Relaxed structures: W2Mo2CrN5

Hydrostatic pressure was applied to W2Mo2CrN5. The atoms and the lattice relaxed at each pressure.

W2Mo2CrN5 (P3m1), relaxed in r2SCAN (VASP):
{"group": "P3m1", "cell": {"a": 2.839, "c": 28.09}, "sites": [["Cr", "1a", 0, 0, 0.0997], ["Cr", "1a", 0, 0, 0.7014], ["Mo", "1a", 0, 0, 0.1944], ["Mo", "1a", 0, 0, 0.2964], ["Mo", "1a", 0, 0, 0.6061], ["Mo", "1a", 0, 0, 0.7967], ["N", "1c", "2/3", "1/3", 0.0516], ["N", "1c", "2/3", "1/3", 0.1443], ["N", "1c", "2/3", "1/3", 0.2449], ["N", "1c", "2/3", "1/3", 0.3501], ["N", "1c", "2/3", "1/3", 0.4516], ["N", "1c", "2/3", "1/3", 0.5531], ["N", "1c", "2/3", "1/3", 0.6555], ["N", "1c", "2/3", "1/3", 0.7472], ["N", "1c", "2/3", "1/3", 0.8496], ["N", "1c", "2/3", "1/3", 0.952], ["W", "1a", 0, 0, 0.0031], ["W", "1a", 0, 0, 0.3996], ["W", "1a", 0, 0, 0.5032], ["W", "1a", 0, 0, 0.8996]]}

W2Mo2CrN5 (P3m1), relaxed in PBEsol (VASP):
{"group": "P3m1", "cell": {"a": 2.821, "c": 27.926}, "sites": [["Cr", "1a", 0, 0, 0.0996], ["Cr", "1a", 0, 0, 0.7014], ["Mo", "1a", 0, 0, 0.1947], ["Mo", "1a", 0, 0, 0.2965], ["Mo", "1a", 0, 0, 0.6059], ["Mo", "1a", 0, 0, 0.7967], ["N", "1c", "2/3", "1/3", 0.0523], ["N", "1c", "2/3", "1/3", 0.1445], ["N", "1c", "2/3", "1/3", 0.245], ["N", "1c", "2/3", "1/3", 0.3494], ["N", "1c", "2/3", "1/3", 0.4515], ["N", "1c", "2/3", "1/3", 0.5536], ["N", "1c", "2/3", "1/3", 0.6557], ["N", "1c", "2/3", "1/3", 0.7469], ["N", "1c", "2/3", "1/3", 0.849], ["N", "1c", "2/3", "1/3", 0.952], ["W", "1a", 0, 0, 0.0031], ["W", "1a", 0, 0, 0.3995], ["W", "1a", 0, 0, 0.5032], ["W", "1a", 0, 0, 0.8995]]}

W2Mo2CrN5 (P3m1), at 5 GPa, relaxed in r2SCAN (VASP):
{"group": "P3m1", "cell": {"a": 2.826, "c": 27.993}, "sites": [["Cr", "1a", 0, 0, 0.0996], ["Cr", "1a", 0, 0, 0.7014], ["Mo", "1a", 0, 0, 0.1944], ["Mo", "1a", 0, 0, 0.2964], ["Mo", "1a", 0, 0, 0.6061], ["Mo", "1a", 0, 0, 0.7967], ["N", "1c", "2/3", "1/3", 0.0519], ["N", "1c", "2/3", "1/3", 0.1443], ["N", "1c", "2/3", "1/3", 0.2448], ["N", "1c", "2/3", "1/3", 0.3499], ["N", "1c", "2/3", "1/3", 0.4516], ["N", "1c", "2/3", "1/3", 0.5533], ["N", "1c", "2/3", "1/3", 0.6556], ["N", "1c", "2/3", "1/3", 0.7471], ["N", "1c", "2/3", "1/3", 0.8494], ["N", "1c", "2/3", "1/3", 0.952], ["W", "1a", 0, 0, 0.0031], ["W", "1a", 0, 0, 0.3996], ["W", "1a", 0, 0, 0.5032], ["W", "1a", 0, 0, 0.8996]]}

W2Mo2CrN5 (P3m1), at 5 GPa, relaxed in PBEsol (VASP):
{"group": "P3m1", "cell": {"a": 2.808, "c": 27.834}, "sites": [["Cr", "1a", 0, 0, 0.0996], ["Cr", "1a", 0, 0, 0.7014], ["Mo", "1a", 0, 0, 0.1946], ["Mo", "1a", 0, 0, 0.2965], ["Mo", "1a", 0, 0, 0.606], ["Mo", "1a", 0, 0, 0.7967], ["N", "1c", "2/3", "1/3", 0.0526], ["N", "1c", "2/3", "1/3", 0.1444], ["N", "1c", "2/3", "1/3", 0.245], ["N", "1c", "2/3", "1/3", 0.3493], ["N", "1c", "2/3", "1/3", 0.4515], ["N", "1c", "2/3", "1/3", 0.5538], ["N", "1c", "2/3", "1/3", 0.6559], ["N", "1c", "2/3", "1/3", 0.7468], ["N", "1c", "2/3", "1/3", 0.8488], ["N", "1c", "2/3", "1/3", 0.952], ["W", "1a", 0, 0, 0.0031], ["W", "1a", 0, 0, 0.3994], ["W", "1a", 0, 0, 0.5032], ["W", "1a", 0, 0, 0.8995]]}

W2Mo2CrN5 (P3m1), at 10 GPa, relaxed in r2SCAN (VASP):
{"group": "P3m1", "cell": {"a": 2.813, "c": 27.901}, "sites": [["Cr", "1a", 0, 0, 0.0996], ["Cr", "1a", 0, 0, 0.7014], ["Mo", "1a", 0, 0, 0.1944], ["Mo", "1a", 0, 0, 0.2964], ["Mo", "1a", 0, 0, 0.6061], ["Mo", "1a", 0, 0, 0.7967], ["N", "1c", "2/3", "1/3", 0.0521], ["N", "1c", "2/3", "1/3", 0.1442], ["N", "1c", "2/3", "1/3", 0.2448], ["N", "1c", "2/3", "1/3", 0.3497], ["N", "1c", "2/3", "1/3", 0.4515], ["N", "1c", "2/3", "1/3", 0.5535], ["N", "1c", "2/3", "1/3", 0.6558], ["N", "1c", "2/3", "1/3", 0.747], ["N", "1c", "2/3", "1/3", 0.8492], ["N", "1c", "2/3", "1/3", 0.952], ["W", "1a", 0, 0, 0.0031], ["W", "1a", 0, 0, 0.3995], ["W", "1a", 0, 0, 0.5032], ["W", "1a", 0, 0, 0.8996]]}

W2Mo2CrN5 (P3m1), at 10 GPa, relaxed in PBEsol (VASP):
{"group": "P3m1", "cell": {"a": 2.795, "c": 27.746}, "sites": [["Cr", "1a", 0, 0, 0.0995], ["Cr", "1a", 0, 0, 0.7014], ["Mo", "1a", 0, 0, 0.1946], ["Mo", "1a", 0, 0, 0.2965], ["Mo", "1a", 0, 0, 0.606], ["Mo", "1a", 0, 0, 0.7967], ["N", "1c", "2/3", "1/3", 0.0528], ["N", "1c", "2/3", "1/3", 0.1443], ["N", "1c", "2/3", "1/3", 0.2449], ["N", "1c", "2/3", "1/3", 0.3491], ["N", "1c", "2/3", "1/3", 0.4515], ["N", "1c", "2/3", "1/3", 0.554], ["N", "1c", "2/3", "1/3", 0.656], ["N", "1c", "2/3", "1/3", 0.7467], ["N", "1c", "2/3", "1/3", 0.8487], ["N", "1c", "2/3", "1/3", 0.952], ["W", "1a", 0, 0, 0.0032], ["W", "1a", 0, 0, 0.3994], ["W", "1a", 0, 0, 0.5033], ["W", "1a", 0, 0, 0.8995]]}

W2Mo2CrN5 (P3m1), at 15 GPa, relaxed in r2SCAN (VASP):
{"group": "P3m1", "cell": {"a": 2.801, "c": 27.814}, "sites": [["Cr", "1a", 0, 0, 0.0995], ["Cr", "1a", 0, 0, 0.7014], ["Mo", "1a", 0, 0, 0.1944], ["Mo", "1a", 0, 0, 0.2964], ["Mo", "1a", 0, 0, 0.6061], ["Mo", "1a", 0, 0, 0.7967], ["N", "1c", "2/3", "1/3", 0.0523], ["N", "1c", "2/3", "1/3", 0.1442], ["N", "1c", "2/3", "1/3", 0.2448], ["N", "1c", "2/3", "1/3", 0.3495], ["N", "1c", "2/3", "1/3", 0.4515], ["N", "1c", "2/3", "1/3", 0.5536], ["N", "1c", "2/3", "1/3", 0.6559], ["N", "1c", "2/3", "1/3", 0.7469], ["N", "1c", "2/3", "1/3", 0.8491], ["N", "1c", "2/3", "1/3", 0.952], ["W", "1a", 0, 0, 0.0032], ["W", "1a", 0, 0, 0.3995], ["W", "1a", 0, 0, 0.5032], ["W", "1a", 0, 0, 0.8996]]}

W2Mo2CrN5 (P3m1), at 15 GPa, relaxed in PBEsol (VASP):
{"group": "P3m1", "cell": {"a": 2.783, "c": 27.664}, "sites": [["Cr", "1a", 0, 0, 0.0995], ["Cr", "1a", 0, 0, 0.7014], ["Mo", "1a", 0, 0, 0.1945], ["Mo", "1a", 0, 0, 0.2964], ["Mo", "1a", 0, 0, 0.6061], ["Mo", "1a", 0, 0, 0.7967], ["N", "1c", "2/3", "1/3", 0.053], ["N", "1c", "2/3", "1/3", 0.1442], ["N", "1c", "2/3", "1/3", 0.2449], ["N", "1c", "2/3", "1/3", 0.349], ["N", "1c", "2/3", "1/3", 0.4515], ["N", "1c", "2/3", "1/3", 0.5541], ["N", "1c", "2/3", "1/3", 0.6562], ["N", "1c", "2/3", "1/3", 0.7466], ["N", "1c", "2/3", "1/3", 0.8486], ["N", "1c", "2/3", "1/3", 0.952], ["W", "1a", 0, 0, 0.0032], ["W", "1a", 0, 0, 0.3994], ["W", "1a", 0, 0, 0.5033], ["W", "1a", 0, 0, 0.8995]]}
